Relaxed structures: Ta3NbV2C6

One point defect at a time was put into Ta3NbV2C6: C vacancy (next to 1 Nb and 5 Ta); V vacancy (site 2 of 2). The perfect cell has 48 atoms. Its lattice was held, and the atoms relaxed.

Ta3NbV2C6 (P4mm), relaxed in PBEsol:
{"group": "P4mm", "cell": {"a": 3.088, "c": 13.007}, "sites": [["C", "1a", 0, 0, 0.3412], ["C", "1a", 0, 0, 0.6595], ["C", "1a", 0, 0, 0.9976], ["C", "1b", 0.5, 0.5, 0.1696], ["C", "1b", 0.5, 0.5, 0.5069], ["C", "1b", 0.5, 0.5, 0.8252], ["Nb", "1a", 0, 0, 0.8236], ["Ta", "1a", 0, 0, 0.1685], ["Ta", "1b", 0.5, 0.5, 0.343], ["Ta", "1b", 0.5, 0.5, 0.9974], ["V", "1a", 0, 0, 0.5074], ["V", "1b", 0.5, 0.5, 0.66]]}

Ta3NbV2C6 (P4mm), relaxed in r2SCAN+SOC:
{"group": "P4mm", "cell": {"a": 3.103, "c": 13.108}, "sites": [["C", "1a", 0, 0, 0.17], ["C", "1a", 0, 0, 0.5065], ["C", "1a", 0, 0, 0.8257], ["C", "1b", 0.5, 0.5, 0.3409], ["C", "1b", 0.5, 0.5, 0.6596], ["C", "1b", 0.5, 0.5, 0.9975], ["Nb", "1b", 0.5, 0.5, 0.8224], ["Ta", "1a", 0, 0, 0.3439], ["Ta", "1a", 0, 0, 0.9983], ["Ta", "1b", 0.5, 0.5, 0.1679], ["V", "1a", 0, 0, 0.6587], ["V", "1b", 0.5, 0.5, 0.5087]]}

A neutral C vacancy (next to 1 Nb and 5 Ta) in Ta3NbV2C6 (P4mm), 48-atom cell, relaxed in r2SCAN:
{"group": "I4mm", "cell": {"a": 6.208, "c": 26.222}, "sites": [["C", "2a", 0, 0, 0.0802], ["C", "2a", 0, 0, 0.4208], ["C", "2a", 0, 0, 0.5795], ["C", "2a", 0, 0, 0.7511], ["C", "2a", 0, 0, 0.9201], ["C", "4b", 0, 0.5, 0.0798], ["C", "4b", 0, 0.5, 0.2515], ["C", "4b", 0, 0.5, 0.42], ["C", "8c", 0.2488, 0.2488, 0.3368], ["C", "8c", 0.2498, 0.2498, 0.1649], ["C", "8c", 0.25, 0.25, 0.4967], ["Nb", "2a", 0, 0, 0.343], ["Nb", "2a", 0, 0, 0.8381], ["Nb", "4b", 0, 0.5, 0.3378], ["Ta", "2a", 0, 0, 0.1647], ["Ta", "2a", 0, 0, 0.6651], ["Ta", "4b", 0, 0.5, 0.167], ["Ta", "8c", 0.2459, 0.2459, 0.751], ["Ta", "8c", 0.2496, 0.2496, 0.5785], ["V", "2a", 0, 0, 0.4946], ["V", "2a", 0, 0, 0.997], ["V", "4b", 0, 0.5, 0.495], ["V", "8c", 0.2385, 0.2385, 0.9202]]}

A neutral C vacancy (next to 1 Nb and 5 Ta) in Ta3NbV2C6 (P4mm), 48-atom cell, relaxed in PBEsol:
{"group": "I4mm", "cell": {"a": 6.176, "c": 26.014}, "sites": [["C", "2a", 0, 0, 0.0799], ["C", "2a", 0, 0, 0.4205], ["C", "2a", 0, 0, 0.5793], ["C", "2a", 0, 0, 0.7512], ["C", "2a", 0, 0, 0.9203], ["C", "4b", 0, 0.5, 0.0795], ["C", "4b", 0, 0.5, 0.2514], ["C", "4b", 0, 0.5, 0.42], ["C", "8c", 0.249, 0.249, 0.3371], ["C", "8c", 0.2496, 0.2496, 0.1652], ["C", "8c", 0.2499, 0.2499, 0.4966], ["Nb", "2a", 0, 0, 0.3422], ["Nb", "2a", 0, 0, 0.838], ["Nb", "4b", 0, 0.5, 0.3372], ["Ta", "2a", 0, 0, 0.1639], ["Ta", "2a", 0, 0, 0.6649], ["Ta", "4b", 0, 0.5, 0.1668], ["Ta", "8c", 0.2459, 0.2459, 0.7513], ["Ta", "8c", 0.2496, 0.2496, 0.5789], ["V", "2a", 0, 0, 0.4953], ["V", "2a", 0, 0, 0.9977], ["V", "4b", 0, 0.5, 0.4957], ["V", "8c", 0.2404, 0.2404, 0.9196]]}

A neutral C vacancy (next to 1 Nb and 5 Ta) in Ta3NbV2C6 (P4mm), 48-atom cell, relaxed in r2SCAN+SOC:
{"group": "I4mm", "cell": {"a": 6.206, "c": 26.215}, "sites": [["C", "2a", 0, 0, 0.0801], ["C", "2a", 0, 0, 0.4208], ["C", "2a", 0, 0, 0.5795], ["C", "2a", 0, 0, 0.7511], ["C", "2a", 0, 0, 0.9201], ["C", "4b", 0, 0.5, 0.0798], ["C", "4b", 0, 0.5, 0.2515], ["C", "4b", 0, 0.5, 0.42], ["C", "8c", 0.2488, 0.2488, 0.3368], ["C", "8c", 0.2497, 0.2497, 0.1649], ["C", "8c", 0.25, 0.25, 0.9967], ["Nb", "2a", 0, 0, 0.3431], ["Nb", "2a", 0, 0, 0.8379], ["Nb", "4b", 0, 0.5, 0.3378], ["Ta", "2a", 0, 0, 0.1647], ["Ta", "2a", 0, 0, 0.6651], ["Ta", "4b", 0, 0.5, 0.167], ["Ta", "8c", 0.2459, 0.2459, 0.7509], ["Ta", "8c", 0.2495, 0.2495, 0.5785], ["V", "2a", 0, 0, 0.4946], ["V", "2a", 0, 0, 0.9971], ["V", "4b", 0, 0.5, 0.4951], ["V", "8c", 0.2381, 0.2381, 0.9202]]}

A neutral V vacancy (site 2 of 2) in Ta3NbV2C6 (P4mm), 48-atom cell, relaxed in r2SCAN:
{"group": "I4mm", "cell": {"a": 6.208, "c": 26.222}, "sites": [["C", "2a", 0, 0, 0.0796], ["C", "2a", 0, 0, 0.2502], ["C", "2a", 0, 0, 0.4218], ["C", "2a", 0, 0, 0.5816], ["C", "2a", 0, 0, 0.7516], ["C", "2a", 0, 0, 0.921], ["C", "4b", 0, 0.5, 0.0791], ["C", "4b", 0, 0.5, 0.251], ["C", "4b", 0, 0.5, 0.4206], ["C", "8c", 0.2424, 0.2424, 0.996], ["C", "8c", 0.2495, 0.2495, 0.838], ["C", "8c", 0.2497, 0.2497, 0.6651], ["Nb", "2a", 0, 0, 0.3344], ["Nb", "2a", 0, 0, 0.8422], ["Nb", "4b", 0, 0.5, 0.3396], ["Ta", "2a", 0, 0, 0.1662], ["Ta", "2a", 0, 0, 0.6657], ["Ta", "4b", 0, 0.5, 0.1658], ["Ta", "8c", 0.2485, 0.2485, 0.5757], ["Ta", "8c", 0.249, 0.249, 0.7516], ["V", "2a", 0, 0, 0.993], ["V", "4b", 0, 0.5, 0.4958], ["V", "8c", 0.2315, 0.2315, 0.4217]]}

A neutral V vacancy (site 2 of 2) in Ta3NbV2C6 (P4mm), 48-atom cell, relaxed in PBEsol:
{"group": "I4mm", "cell": {"a": 6.176, "c": 26.014}, "sites": [["C", "2a", 0, 0, 0.0791], ["C", "2a", 0, 0, 0.2503], ["C", "2a", 0, 0, 0.4222], ["C", "2a", 0, 0, 0.581], ["C", "2a", 0, 0, 0.7519], ["C", "2a", 0, 0, 0.9209], ["C", "4b", 0, 0.5, 0.0789], ["C", "4b", 0, 0.5, 0.2511], ["C", "4b", 0, 0.5, 0.4205], ["C", "8c", 0.2432, 0.2432, 0.996], ["C", "8c", 0.2497, 0.2497, 0.8381], ["C", "8c", 0.2498, 0.2498, 0.6652], ["Nb", "2a", 0, 0, 0.3352], ["Nb", "2a", 0, 0, 0.8411], ["Nb", "4b", 0, 0.5, 0.3389], ["Ta", "2a", 0, 0, 0.1654], ["Ta", "2a", 0, 0, 0.666], ["Ta", "4b", 0, 0.5, 0.1656], ["Ta", "8c", 0.2483, 0.2483, 0.5765], ["Ta", "8c", 0.2492, 0.2492, 0.7518], ["V", "2a", 0, 0, 0.9941], ["V", "4b", 0, 0.5, 0.4963], ["V", "8c", 0.2337, 0.2337, 0.421]]}

A neutral V vacancy (site 2 of 2) in Ta3NbV2C6 (P4mm), 48-atom cell, relaxed in r2SCAN+SOC:
{"group": "I4mm", "cell": {"a": 6.206, "c": 26.215}, "sites": [["C", "2a", 0, 0, 0.0796], ["C", "2a", 0, 0, 0.2502], ["C", "2a", 0, 0, 0.4218], ["C", "2a", 0, 0, 0.5816], ["C", "2a", 0, 0, 0.7516], ["C", "2a", 0, 0, 0.921], ["C", "4b", 0, 0.5, 0.0791], ["C", "4b", 0, 0.5, 0.251], ["C", "4b", 0, 0.5, 0.4206], ["C", "8c", 0.2424, 0.2424, 0.9961], ["C", "8c", 0.2495, 0.2495, 0.8379], ["C", "8c", 0.2497, 0.2497, 0.6651], ["Nb", "2a", 0, 0, 0.3344], ["Nb", "2a", 0, 0, 0.8423], ["Nb", "4b", 0, 0.5, 0.3396], ["Ta", "2a", 0, 0, 0.1662], ["Ta", "2a", 0, 0, 0.6657], ["Ta", "4b", 0, 0.5, 0.1658], ["Ta", "8c", 0.2485, 0.2485, 0.5757], ["Ta", "8c", 0.249, 0.249, 0.7516], ["V", "2a", 0, 0, 0.993], ["V", "4b", 0, 0.5, 0.4958], ["V", "8c", 0.2316, 0.2316, 0.4217]]}
